Relaxed structures: KZnF3

In KZnF3, one Zn atom in 8 was replaced by Cu, Ag or Cd. All runs used one cell of 40 atoms, in which the atoms and the lattice relaxed.

Cu substituting for Zn in KZnF3 (Pm-3m), 1 in 8, spin-polarized, relaxed in PBE:
{"group": "Pm-3m", "cell": {"a": 8.248}, "sites": [["Cu", "1a", 0, 0, 0], ["F", "6e", 0, 0, 0.2504], ["F", "6f", 0.2498, 0.5, 0.5], ["F", "12h", 0, 0.2498, 0.5], ["K", "8g", 0.2492, 0.2492, 0.2492], ["Zn", "1b", 0.5, 0.5, 0.5], ["Zn", "3c", 0, 0.5, 0.5], ["Zn", "3d", 0, 0, 0.5]]}

Cu substituting for Zn in KZnF3 (Pm-3m), 1 in 8, spin-polarized, relaxed in r2SCAN:
{"group": "Pm-3m", "cell": {"a": 8.086}, "sites": [["Cu", "1a", 0, 0, 0], ["F", "6e", 0, 0, 0.25], ["F", "6f", 0.2498, 0.5, 0.5], ["F", "12h", 0, 0.2498, 0.5], ["K", "8g", 0.2493, 0.2493, 0.2493], ["Zn", "1b", 0.5, 0.5, 0.5], ["Zn", "3c", 0, 0.5, 0.5], ["Zn", "3d", 0, 0, 0.5]]}

Ag substituting for Zn in KZnF3 (Pm-3m), 1 in 8, spin-polarized, relaxed in PBE:
{"group": "Pm-3m", "cell": {"a": 8.335}, "sites": [["Ag", "1a", 0, 0, 0], ["F", "6e", 0, 0, 0.2659], ["F", "6f", 0.2512, 0.5, 0.5], ["F", "12h", 0, 0.2525, 0.5], ["K", "8g", 0.2527, 0.2527, 0.2527], ["Zn", "1b", 0.5, 0.5, 0.5], ["Zn", "3c", 0, 0.5, 0.5], ["Zn", "3d", 0, 0, 0.5]]}

Ag substituting for Zn in KZnF3 (Pm-3m), 1 in 8, spin-polarized, relaxed in r2SCAN:
{"group": "Pm-3m", "cell": {"a": 8.171}, "sites": [["Ag", "1a", 0, 0, 0], ["F", "6e", 0, 0, 0.2655], ["F", "6f", 0.2509, 0.5, 0.5], ["F", "12h", 0, 0.2521, 0.5], ["K", "8g", 0.2522, 0.2522, 0.2522], ["Zn", "1b", 0.5, 0.5, 0.5], ["Zn", "3c", 0, 0.5, 0.5], ["Zn", "3d", 0, 0, 0.5]]}

Cd substituting for Zn in KZnF3 (Pm-3m), 1 in 8, relaxed in PBE:
40
Lattice="8.3202 0.0036 -0.0054 0.0036 8.3387 0.0069 -0.0054 0.0069 8.3386" pbc="T T T"
F 8.203 1.887 1.864
F 2.301 8.23 1.969
Cd 2.077 2.089 2.081
Zn 6.237 2.091 2.079
F 6.424 4.197 2.07
F 4.18 6.069 2.079
Zn 2.079 6.259 2.085
Zn 6.239 6.261 2.082
F 8.298 6.453 2.086
F 6.055 8.324 2.095
F 1.857 4.288 2.201
F 4.272 2.295 2.293
F 6.424 2.093 4.184
K 4.2 4.242 4.219
K 8.28 4.224 4.227
F 6.23 6.258 4.179
F 2.09 6.371 4.19
K 4.186 8.316 4.196
K 8.263 8.306 4.208
F 1.86 1.963 4.28
F 4.176 2.08 6.059
F 2.082 4.198 6.14
Zn 6.235 2.095 6.248
F 8.304 6.256 6.243
F 6.246 8.337 6.248
Zn 2.075 2.093 6.251
F 6.227 4.191 6.255
Zn 2.076 6.262 6.254
F 4.169 6.272 6.26
Zn 6.236 6.264 6.252
F 8.294 2.109 6.438
F 2.07 8.326 6.368
F 2.289 2.223 8.222
F 6.045 2.096 8.312
K 4.21 4.222 8.295
K 8.287 4.212 8.307
F 2.063 6.154 8.318
F 6.242 6.27 8.324
K 4.193 8.304 8.276
K 8.273 8.286 8.284
